Relaxed structures: MoC

Hydrostatic pressure was applied to MoC. The atoms and the lattice relaxed at each pressure.

MoC (Cmcm), relaxed in LDA (GPAW):
{"group": "Cmcm", "cell": {"a": 2.989, "b": 9.555, "c": 2.952}, "sites": [["C", "4c", 0, 0.3689, 0.75], ["Mo", "4c", 0, 0.1462, 0.75]]}

MoC (Cmcm), relaxed in HSE12 (our DFT code):
{"group": "Cmcm", "cell": {"a": 2.998, "b": 9.835, "c": 2.96}, "sites": [["C", "4c", 0, 0.3665, 0.75], ["Mo", "4c", 0, 0.1497, 0.75]]}

MoC (Cmcm), relaxed in vdW-DF2 (SIESTA):
{"group": "Cmcm", "cell": {"a": 3.095, "b": 10.533, "c": 3.056}, "sites": [["C", "4c", 0, 0.3617, 0.75], ["Mo", "4c", 0, 0.1525, 0.75]]}

MoC (Cmcm), at 4 GPa, relaxed in r2SCAN (our DFT code):
{"group": "Cmcm", "cell": {"a": 3.014, "b": 9.756, "c": 2.978}, "sites": [["C", "4c", 0, 0.3674, 0.75], ["Mo", "4c", 0, 0.1478, 0.75]]}

MoC (Cmcm), at 4 GPa, relaxed in PBEsol (our DFT code):
{"group": "Cmcm", "cell": {"a": 3.0, "b": 9.51, "c": 2.966}, "sites": [["C", "4c", 0, 0.3706, 0.75], ["Mo", "4c", 0, 0.1452, 0.75]]}

MoC (Cmcm), at 4 GPa, relaxed in LDA (GPAW):
{"group": "Cmcm", "cell": {"a": 2.978, "b": 9.412, "c": 2.947}, "sites": [["C", "4c", 0, 0.3706, 0.75], ["Mo", "4c", 0, 0.1448, 0.75]]}

MoC (Cmcm), at 4 GPa, relaxed in r2SCAN+SOC (our DFT code):
{"group": "Cmcm", "cell": {"a": 3.014, "b": 9.759, "c": 2.978}, "sites": [["C", "4c", 0, 0.3674, 0.75], ["Mo", "4c", 0, 0.1478, 0.75]]}

MoC (Cmcm), at 4 GPa, relaxed in r2SCAN-L (VASP):
{"group": "Cmcm", "cell": {"a": 3.024, "b": 9.76, "c": 2.988}, "sites": [["C", "4c", 0, 0.3681, 0.75], ["Mo", "4c", 0, 0.147, 0.75]]}

MoC (Cmcm), at 4 GPa, relaxed in HSE06 (our DFT code):
{"group": "Cmcm", "cell": {"a": 2.991, "b": 9.645, "c": 2.961}, "sites": [["C", "4c", 0, 0.3688, 0.75], ["Mo", "4c", 0, 0.1475, 0.75]]}

MoC (Cmcm), at 4 GPa, relaxed in HSE12 (our DFT code):
{"group": "Cmcm", "cell": {"a": 2.986, "b": 9.643, "c": 2.955}, "sites": [["C", "4c", 0, 0.3688, 0.75], ["Mo", "4c", 0, 0.1478, 0.75]]}

MoC (Cmcm), at 8 GPa, relaxed in r2SCAN (our DFT code):
{"group": "Cmcm", "cell": {"a": 3.004, "b": 9.602, "c": 2.972}, "sites": [["C", "4c", 0, 0.3691, 0.75], ["Mo", "4c", 0, 0.1462, 0.75]]}

MoC (Cmcm), at 8 GPa, relaxed in PBEsol (our DFT code):
{"group": "Cmcm", "cell": {"a": 2.989, "b": 9.382, "c": 2.961}, "sites": [["C", "4c", 0, 0.3721, 0.75], ["Mo", "4c", 0, 0.144, 0.75]]}

MoC (Cmcm), at 8 GPa, relaxed in LDA (GPAW):
{"group": "Cmcm", "cell": {"a": 2.968, "b": 9.295, "c": 2.942}, "sites": [["C", "4c", 0, 0.372, 0.75], ["Mo", "4c", 0, 0.1436, 0.75]]}

MoC (Cmcm), at 8 GPa, relaxed in r2SCAN+SOC (our DFT code):
{"group": "Cmcm", "cell": {"a": 3.004, "b": 9.605, "c": 2.971}, "sites": [["C", "4c", 0, 0.3692, 0.75], ["Mo", "4c", 0, 0.1463, 0.75]]}

MoC (Cmcm), at 8 GPa, relaxed in r2SCAN-L (VASP):
{"group": "Cmcm", "cell": {"a": 3.013, "b": 9.605, "c": 2.981}, "sites": [["C", "4c", 0, 0.3698, 0.75], ["Mo", "4c", 0, 0.1455, 0.75]]}

MoC (Cmcm), at 8 GPa, relaxed in HSE06 (our DFT code):
{"group": "Cmcm", "cell": {"a": 2.982, "b": 9.502, "c": 2.954}, "sites": [["C", "4c", 0, 0.3705, 0.75], ["Mo", "4c", 0, 0.1461, 0.75]]}

MoC (Cmcm), at 8 GPa, relaxed in HSE12 (our DFT code):
{"group": "Cmcm", "cell": {"a": 2.978, "b": 9.501, "c": 2.948}, "sites": [["C", "4c", 0, 0.3705, 0.75], ["Mo", "4c", 0, 0.1463, 0.75]]}

MoC (Cmcm), at 12 GPa, relaxed in r2SCAN (our DFT code):
{"group": "Cmcm", "cell": {"a": 2.994, "b": 9.477, "c": 2.966}, "sites": [["C", "4c", 0, 0.3706, 0.75], ["Mo", "4c", 0, 0.145, 0.75]]}

MoC (Cmcm), at 12 GPa, relaxed in PBEsol (our DFT code):
{"group": "Cmcm", "cell": {"a": 2.98, "b": 9.28, "c": 2.955}, "sites": [["C", "4c", 0, 0.3733, 0.75], ["Mo", "4c", 0, 0.143, 0.75]]}

MoC (Cmcm), at 12 GPa, relaxed in LDA (GPAW):
{"group": "Cmcm", "cell": {"a": 2.959, "b": 9.2, "c": 2.937}, "sites": [["C", "4c", 0, 0.3731, 0.75], ["Mo", "4c", 0, 0.1428, 0.75]]}

MoC (Cmcm), at 12 GPa, relaxed in r2SCAN+SOC (our DFT code):
{"group": "Cmcm", "cell": {"a": 2.994, "b": 9.48, "c": 2.965}, "sites": [["C", "4c", 0, 0.3706, 0.75], ["Mo", "4c", 0, 0.145, 0.75]]}

MoC (Cmcm), at 12 GPa, relaxed in r2SCAN-L (VASP):
{"group": "Cmcm", "cell": {"a": 3.003, "b": 9.48, "c": 2.975}, "sites": [["C", "4c", 0, 0.3712, 0.75], ["Mo", "4c", 0, 0.1443, 0.75]]}

MoC (Cmcm), at 12 GPa, relaxed in HSE06 (our DFT code):
{"group": "Cmcm", "cell": {"a": 2.974, "b": 9.39, "c": 2.947}, "sites": [["C", "4c", 0, 0.3718, 0.75], ["Mo", "4c", 0, 0.145, 0.75]]}

MoC (Cmcm), at 12 GPa, relaxed in HSE12 (our DFT code):
{"group": "Cmcm", "cell": {"a": 2.97, "b": 9.39, "c": 2.942}, "sites": [["C", "4c", 0, 0.3718, 0.75], ["Mo", "4c", 0, 0.1453, 0.75]]}

MoC (Cmcm), at 12 GPa, relaxed in vdW-DF2 (SIESTA):
{"group": "Cmcm", "cell": {"a": 3.061, "b": 9.845, "c": 3.025}, "sites": [["C", "4c", 0, 0.3686, 0.75], ["Mo", "4c", 0, 0.146, 0.75]]}
